Relaxed structures: Rb3NbO8

In Rb3NbO8, one O atom in 16 (site 1 of 2) was replaced by N, F or P. All runs used one cell of 24 atoms, in which the atoms and the lattice relaxed.

Rb3NbO8 (I-42m), relaxed in r2SCAN (VASP):
{"group": "I-42m", "cell": {"a": 7.1, "c": 7.962}, "sites": [["Nb", "2a", 0, 0, 0], ["O", "8i", 0.135, 0.135, 0.8143], ["O", "8i", 0.2048, 0.2048, 0.9804], ["Rb", "2b", 0, 0, 0.5], ["Rb", "4d", 0, 0.5, 0.25]]}

N substituting for O (site 1 of 2) in Rb3NbO8 (I-42m), 1 in 16, spin-polarized, relaxed in r2SCAN (VASP):
24
Lattice="-7.123 0.0715 -0.0056 0.0715 -7.123 0.0056 0.0064 -0.0064 7.9933" pbc="T T T"
Rb -3.528 -3.523 0.003
O -1.398 -5.653 0.137
O -5.679 -1.373 0.111
O -6.172 -0.88 1.436
O -0.903 -6.149 1.46
Rb -7.029 -3.496 2.062
Rb -3.555 -0.023 2.062
O -4.447 -4.547 2.494
O -2.504 -2.605 2.494
O -4.974 -4.973 3.829
O -2.078 -2.077 3.829
Rb 0.049 -7.101 3.982
Nb -3.49 -3.562 3.966
O -2.012 -5.039 4.182
N -4.977 -2.075 4.192
O -4.514 -2.538 5.402
O -2.556 -4.496 5.469
Rb -3.49 -7.046 6.115
Rb -0.006 -3.562 6.115
O -6.103 -6.079 6.491
O -0.972 -0.948 6.491
O -5.609 -5.587 7.816
O -1.465 -1.442 7.816
Nb 0.064 -7.115 7.975

N substituting for O (site 1 of 2) in Rb3NbO8 (I-42m), 1 in 16, spin-polarized, relaxed in PBEsol (VASP):
24
Lattice="-7.0788 0.0806 -0.0013 0.0806 -7.0788 0.0013 0.0016 -0.0016 7.9874" pbc="T T T"
Rb -3.499 -3.499 0.014
O -1.384 -5.614 0.139
O -5.641 -1.358 0.104
O -6.125 -0.874 1.425
O -0.891 -6.107 1.452
Rb -6.969 -3.467 2.104
Rb -3.531 -0.029 2.104
O -4.41 -4.525 2.485
O -2.473 -2.588 2.485
O -4.948 -4.937 3.809
O -2.061 -2.051 3.809
Rb 0.064 -7.062 3.975
Nb -3.466 -3.532 3.957
O -1.991 -5.007 4.19
N -4.945 -2.053 4.179
O -4.5 -2.498 5.391
O -2.538 -4.46 5.461
Rb -3.468 -6.985 6.141
Rb -0.014 -3.531 6.141
O -6.063 -6.018 6.475
O -0.98 -0.936 6.475
O -5.567 -5.531 7.79
O -1.467 -1.431 7.79
Nb 0.067 -7.065 7.957

F substituting for O (site 1 of 2) in Rb3NbO8 (I-42m), 1 in 16, spin-polarized, relaxed in r2SCAN (VASP):
24
Lattice="-6.8335 0.0367 -0.169 0.0388 -6.8897 0.0226 0.1937 -0.0138 8.9506" pbc="T T T"
Rb -3.48 -3.502 0.039
O -1.599 -1.373 0.501
O -5.529 -1.202 0.494
O -1.164 -5.38 0.921
O -6.07 -0.301 1.561
Rb -3.371 -6.822 2.221
Rb 0.044 -3.098 2.424
O -4.123 -4.156 2.841
O -1.842 -4.767 3.759
O -2.217 -1.624 3.994
O -4.703 -4.656 4.06
F -4.778 -1.907 4.059
Rb -6.675 -6.826 4.347
Nb -3.27 -3.233 4.607
O -1.39 -2.413 4.923
O -2.261 -5.042 5.059
O -3.824 -2.998 6.288
Rb -6.581 -3.652 6.515
Rb -3.216 -0.25 6.789
O -5.841 -6.451 7.049
O -0.959 -1.51 8.03
O -5.315 -5.585 8.15
O -1.386 -5.538 8.439
Nb 0.049 -6.886 8.966

F substituting for O (site 1 of 2) in Rb3NbO8 (I-42m), 1 in 16, spin-polarized, relaxed in PBEsol (VASP):
24
Lattice="-6.7821 0.0304 -0.1664 0.0325 -6.8522 0.0181 0.1884 -0.0077 8.9657" pbc="T T T"
Rb -3.477 -3.484 -0.005
O -1.586 -1.387 0.509
O -5.486 -1.212 0.51
O -1.161 -5.355 0.923
O -6.009 -0.302 1.564
Rb -3.326 -6.798 2.213
Rb 0.017 -3.066 2.424
O -4.108 -4.159 2.864
O -1.853 -4.732 3.771
F -4.733 -1.891 4.024
O -2.189 -1.593 4.03
O -4.687 -4.627 4.075
Rb -6.616 -6.785 4.345
Nb -3.242 -3.207 4.61
O -1.361 -2.394 4.932
O -2.258 -5.001 5.082
O -3.812 -2.962 6.292
Rb -6.548 -3.639 6.541
Rb -3.185 -0.244 6.789
O -5.808 -6.433 7.057
O -5.281 -5.565 8.143
O -0.97 -1.509 8.056
O -1.386 -5.492 8.465
Nb 0.04 -6.85 8.978

P substituting for O (site 1 of 2) in Rb3NbO8 (I-42m), 1 in 16, spin-polarized, relaxed in r2SCAN (VASP):
24
Lattice="-7.2379 0.2176 0.0508 0.2176 -7.2379 -0.0508 -0.0597 0.0597 8.1187" pbc="T T T"
O -1.269 -5.751 0.089
O -5.801 -1.22 0.168
O -0.771 -6.25 1.408
O -6.292 -0.729 1.499
Rb -7.014 -3.45 1.985
Rb -3.57 -0.006 1.985
O -4.354 -4.623 2.514
O -2.397 -2.666 2.514
O -4.982 -4.901 3.842
O -2.119 -2.039 3.842
Rb -0.04 -6.98 4.022
Nb -3.436 -3.584 3.983
O -1.989 -5.032 4.257
P -5.211 -1.809 4.28
O -2.538 -4.483 5.536
O -4.444 -2.576 5.518
Rb -3.48 -6.998 6.332
Rb -0.022 -3.54 6.332
O -6.148 -5.959 6.628
O -1.061 -0.872 6.628
Nb 0.136 -7.157 8.049
O -5.665 -5.472 7.959
O -1.549 -1.355 7.959
Rb -3.549 -3.471 8.115

P substituting for O (site 1 of 2) in Rb3NbO8 (I-42m), 1 in 16, spin-polarized, relaxed in PBEsol (VASP):
24
Lattice="-7.1916 0.2133 0.094 0.2133 -7.1916 -0.094 -0.1063 0.1063 8.1175" pbc="T T T"
Rb -3.469 -3.509 0.003
O -1.265 -5.714 0.097
O -5.757 -1.222 0.176
O -0.754 -6.225 1.396
O -6.225 -0.753 1.511
Rb -6.936 -3.443 1.959
Rb -3.535 -0.042 1.959
O -4.312 -4.627 2.537
O -2.351 -2.666 2.537
O -5 -4.818 3.836
O -2.16 -1.978 3.836
Rb -0.077 -6.901 4.018
Nb -3.434 -3.544 3.998
P -5.213 -1.765 4.218
O -1.999 -4.979 4.348
O -4.466 -2.512 5.495
O -2.576 -4.402 5.589
Rb -3.541 -6.917 6.269
Rb -0.062 -3.437 6.269
O -6.172 -5.853 6.63
O -1.125 -0.806 6.63
Nb 0.083 -7.062 8.008
O -5.674 -5.387 7.952
O -1.592 -1.304 7.952
